Relaxed structures: Sc5SbTe4

In Sc5SbTe4, one Te atom in 12 was replaced by S, Se or Br. All runs used one cell of 30 atoms, in which the atoms and the lattice relaxed.

Sc5SbTe4 (I4/m), relaxed in HSE06:
{"group": "I4/m", "cell": {"a": 9.271, "c": 5.846}, "sites": [["Sb", "2b", 0, 0, 0.5], ["Sc", "2a", 0, 0, 0], ["Sc", "8h", 0.1005, 0.2895, 0.5], ["Te", "8h", 0.096, 0.3032, 0]]}

S substituting for Te in Sc5SbTe4 (I4/m), 1 in 12, relaxed in r2SCAN:
30
Lattice="0.0085 9.2295 0 9.2537 0.0085 0 -4.6311 -4.619 -8.7918" pbc="T T T"
Sc 1.903 5.53 -6.284
Sc 5.519 -1.892 -5.927
Te 2.774 -0.897 -5.856
Sc -0.025 -0.018 -5.925
Sc 3.74 1.956 -5.934
Sc -1.93 3.676 -5.922
Te -0.909 -2.802 -5.844
Te -2.794 0.897 -5.768
Te 0.91 2.791 -5.841
Sb 4.615 4.644 -5.843
Te 1.837 5.516 -3.024
Te 5.541 7.41 -2.951
Sc 2.693 -0.934 -2.87
Sb -0.016 0.025 -2.949
Te 3.722 1.817 -2.948
Sc 0.896 2.719 -2.865
Te 7.405 3.722 -2.936
Sc 4.606 4.601 -2.867
Sc -0.883 6.566 -2.857
Sc 6.526 0.92 -2.507
Sc 8.895 0.099 0
S 6.477 0.884 0
Sc 4.11 1.8 0
Te 0.998 2.745 0
Sc 7.249 3.295 0
Sb 4.698 4.709 0
Sc 1.95 5.541 0
Te 8.332 6.368 0
Sc 5.674 7.699 0
Te 2.733 8.38 0

S substituting for Te in Sc5SbTe4 (I4/m), 1 in 12, relaxed in PBEsol:
30
Lattice="0.0095 9.0999 0 9.1165 0.0095 0 -4.563 -4.5547 -8.6671" pbc="T T T"
Sc 1.865 5.458 -6.177
Te -0.9 -2.761 -5.757
Sc 5.435 -1.851 -5.842
Te 2.732 -0.884 -5.769
Sc -0.02 -0.023 -5.835
Sc 3.671 1.919 -5.849
Te 0.898 2.749 -5.757
Sc -1.875 3.62 -5.84
Sb 4.552 4.577 -5.759
Te -2.753 0.887 -5.661
Te 1.81 5.441 -3.007
Sb -0.011 0.023 -2.908
Te 3.663 1.794 -2.91
Te 7.295 3.671 -2.898
Te 5.461 7.304 -2.91
Sc 2.678 -0.926 -2.828
Sc 0.882 2.695 -2.825
Sc 4.544 4.532 -2.832
Sc -0.883 6.464 -2.819
Sc 6.419 0.913 -2.49
Sc 8.775 0.076 0
S 6.382 0.882 0
Sc 4.029 1.789 0
Te 1.017 2.686 0
Sc 7.181 3.266 0
Sb 4.643 4.662 0
Sc 1.911 5.468 0
Te 8.185 6.247 0
Sc 5.566 7.593 0
Te 2.66 8.279 0

S substituting for Te in Sc5SbTe4 (I4/m), 1 in 12, relaxed in HSE06:
30
Lattice="0.0117 9.1745 0 9.2082 0.0117 0 -4.61 -4.5931 -8.7682" pbc="T T T"
Sc 1.889 5.502 -6.303
Sc 5.502 -1.863 -5.931
Sc -0.033 -0.02 -5.925
Sc 3.734 1.943 -5.934
Sc -1.924 3.631 -5.93
Te -0.908 -2.798 -5.815
Te 2.761 -0.884 -5.827
Te 0.908 2.771 -5.814
Sb 4.594 4.626 -5.815
Te -2.78 0.884 -5.73
Sb -0.016 0.033 -2.953
Te 3.702 1.796 -2.953
Te 1.829 5.477 -3.038
Te 5.518 7.364 -2.954
Te 7.371 3.709 -2.941
Sc 2.674 -0.951 -2.838
Sc 0.903 2.718 -2.837
Sc 4.577 4.573 -2.843
Sc -0.864 6.524 -2.834
Sc 6.487 0.921 -2.465
Sc 8.826 0.107 0
S 6.449 0.882 0
Sc 4.119 1.781 0
Te 1.006 2.724 0
Sc 7.212 3.25 0
Sb 4.682 4.698 0
Sc 1.934 5.524 0
Te 8.283 6.318 0
Sc 5.656 7.691 0
Te 2.708 8.349 0

Se substituting for Te in Sc5SbTe4 (I4/m), 1 in 12, relaxed in r2SCAN:
30
Lattice="0.0075 9.262 0 9.2732 0.0075 0 -4.6403 -4.6347 -8.7933" pbc="T T T"
Sc 1.923 5.555 -6.125
Sc 5.532 -1.917 -5.913
Te 2.79 -0.891 -5.855
Sc -0.014 -0.016 -5.908
Sc 3.731 1.966 -5.922
Sc -1.935 3.698 -5.909
Te -0.911 -2.805 -5.844
Te -2.802 0.899 -5.788
Te 0.903 2.799 -5.843
Sb 4.633 4.65 -5.848
Te 1.838 5.534 -3.005
Te 5.543 7.434 -2.95
Sc 2.698 -0.929 -2.884
Sb -0.007 0.015 -2.945
Te 3.729 1.83 -2.949
Sc 0.899 2.711 -2.88
Te 7.43 3.743 -2.938
Sc 4.626 4.619 -2.885
Sc -0.902 6.593 -2.871
Sc 6.556 0.928 -2.668
Sc 9.043 0.058 0
Se 6.478 0.88 0
Sc 3.975 1.874 0
Te 0.988 2.768 0
Sc 7.295 3.439 0
Sb 4.693 4.708 0
Sc 1.959 5.562 0
Te 8.362 6.394 0
Sc 5.638 7.567 0
Te 2.749 8.401 0

Se substituting for Te in Sc5SbTe4 (I4/m), 1 in 12, relaxed in PBEsol:
30
Lattice="0.0093 9.1317 0 9.141 0.0093 0 -4.5751 -4.5705 -8.6746" pbc="T T T"
Sc 1.883 5.483 -6.038
Te -0.904 -2.766 -5.762
Sc 5.454 -1.871 -5.834
Te 2.748 -0.878 -5.773
Sc -0.013 -0.02 -5.826
Sc 3.666 1.928 -5.841
Te 0.892 2.757 -5.763
Sc -1.884 3.637 -5.832
Sb 4.571 4.585 -5.767
Te -2.763 0.887 -5.697
Te 1.812 5.458 -2.978
Sb -0.004 0.015 -2.908
Te 3.671 1.804 -2.913
Te 7.323 3.693 -2.902
Te 5.468 7.327 -2.912
Sc 2.682 -0.924 -2.842
Sc 0.888 2.69 -2.841
Sc 4.562 4.55 -2.849
Sc -0.899 6.49 -2.833
Sc 6.449 0.921 -2.637
Sc 8.915 0.041 0
Se 6.389 0.879 0
Sc 3.912 1.847 0
Te 0.996 2.714 0
Sc 7.228 3.395 0
Sb 4.639 4.654 0
Sc 1.922 5.49 0
Te 8.228 6.285 0
Sc 5.545 7.481 0
Te 2.691 8.295 0

Se substituting for Te in Sc5SbTe4 (I4/m), 1 in 12, relaxed in HSE06:
30
Lattice="0.0107 9.2086 0 9.2269 0.0107 0 -4.6188 -4.6096 -8.7602" pbc="T T T"
Sc 1.913 5.532 -6.136
Sc 5.51 -1.893 -5.905
Sc -0.025 -0.021 -5.897
Sc 3.721 1.961 -5.915
Sc -1.929 3.653 -5.905
Te -0.91 -2.802 -5.812
Te 2.776 -0.874 -5.825
Te 0.898 2.782 -5.812
Sb 4.613 4.632 -5.816
Te -2.792 0.884 -5.748
Te 1.827 5.494 -3.013
Sc 2.679 -0.946 -2.856
Sb -0.006 0.023 -2.944
Te 3.709 1.808 -2.948
Sc 0.902 2.706 -2.855
Te 7.395 3.736 -2.935
Sc 4.593 4.588 -2.863
Te 5.517 7.391 -2.948
Sc -0.888 6.56 -2.846
Sc 6.521 0.933 -2.624
Sc 8.968 0.066 0
Se 6.446 0.871 0
Sc 3.992 1.855 0
Te 1.001 2.75 0
Sc 7.257 3.376 0
Sb 4.68 4.699 0
Sc 1.946 5.549 0
Te 8.317 6.34 0
Sc 5.627 7.566 0
Te 2.727 8.372 0

Br substituting for Te in Sc5SbTe4 (I4/m), 1 in 12, relaxed in r2SCAN:
30
Lattice="-0.0103 9.3215 0 9.32 -0.0104 0 -4.6549 -4.6556 -8.804" pbc="T T T"
Te -0.86 -2.823 -5.908
Te 2.835 -0.928 -5.891
Te -2.822 0.905 -5.909
Te 0.892 2.837 -5.898
Sb 4.641 4.649 -5.887
Sc 5.632 -1.991 -5.846
Sc 0.023 -0.003 -5.844
Sc 3.696 1.943 -5.822
Sc -1.967 3.758 -5.836
Sc 1.957 5.587 -5.73
Sc 6.622 0.921 -3.074
Sc 2.699 -0.908 -2.968
Sc 0.966 2.675 -2.958
Sc 4.678 4.652 -2.96
Sc -0.969 6.609 -2.982
Sb -0.013 -0.007 -2.917
Te 3.794 1.832 -2.896
Te 7.49 3.728 -2.913
Te 1.833 5.561 -2.895
Te 5.547 7.493 -2.906
Br 6.55 0.92 0
Sc 3.471 1.955 0
Te 0.772 2.853 0
Sc 7.369 3.938 0
Sb 4.602 4.554 0
Sc 1.926 5.594 0
Te 8.425 6.598 0
Sc 5.562 7.173 0
Te 2.907 8.389 0
Sc 0.175 9.311 0

Br substituting for Te in Sc5SbTe4 (I4/m), 1 in 12, relaxed in PBEsol:
30
Lattice="-0.0159 9.1863 0 9.1894 -0.016 0 -4.5868 -4.5851 -8.6828" pbc="T T T"
Te -0.844 -2.779 -5.824
Sc 5.568 -1.953 -5.765
Te 2.804 -0.921 -5.811
Sc 0.029 -0.001 -5.768
Te -2.783 0.895 -5.823
Te 0.873 2.797 -5.814
Sc -1.928 3.699 -5.756
Sb 4.573 4.574 -5.805
Sc 3.629 1.891 -5.749
Sc 1.914 5.51 -5.669
Sc 6.516 0.909 -3.013
Sc 2.675 -0.902 -2.927
Sb -0.013 -0.011 -2.877
Te 3.742 1.806 -2.859
Sc 0.965 2.648 -2.918
Te 7.391 3.664 -2.872
Sc 4.616 4.584 -2.915
Te 1.804 5.48 -2.86
Sc -0.974 6.492 -2.934
Te 5.46 7.382 -2.869
Br 6.438 0.903 0
Sc 3.431 1.912 0
Te 0.762 2.816 0
Sc 7.26 3.852 0
Sb 4.528 4.503 0
Sc 1.873 5.521 0
Te 8.307 6.49 0
Sc 5.503 7.104 0
Te 2.858 8.26 0
Sc 0.156 9.181 0

Br substituting for Te in Sc5SbTe4 (I4/m), 1 in 12, relaxed in HSE06:
30
Lattice="-0.0327 9.2813 0 9.2994 -0.0327 0 -4.6334 -4.6243 -8.7426" pbc="T T T"
Te -0.814 -2.808 -5.89
Te 2.861 -0.941 -5.858
Te -2.828 0.912 -5.869
Te 0.852 2.835 -5.856
Sc 5.686 -2.033 -5.811
Sc 0.045 0.001 -5.801
Sc 3.63 1.912 -5.751
Sc -1.99 3.78 -5.784
Sb 4.608 4.601 -5.846
Sc 1.948 5.559 -5.691
Sc 6.615 0.902 -3.052
Sc 2.676 -0.877 -2.958
Sc -1.036 6.57 -2.991
Sb -0.026 -0.023 -2.896
Te 3.82 1.817 -2.852
Sc 1.02 2.624 -2.932
Te 7.495 3.683 -2.885
Sc 4.679 4.625 -2.942
Te 1.806 5.536 -2.873
Te 5.486 7.46 -2.887
Sc 0.222 0.022 0
Br 6.588 0.853 0
Sc 3.337 1.931 0
Te 0.685 2.883 0
Sc 7.296 3.966 0
Sb 4.547 4.493 0
Sc 1.918 5.575 0
Te 8.42 6.58 0
Sc 5.567 7.088 0
Te 2.92 8.334 0
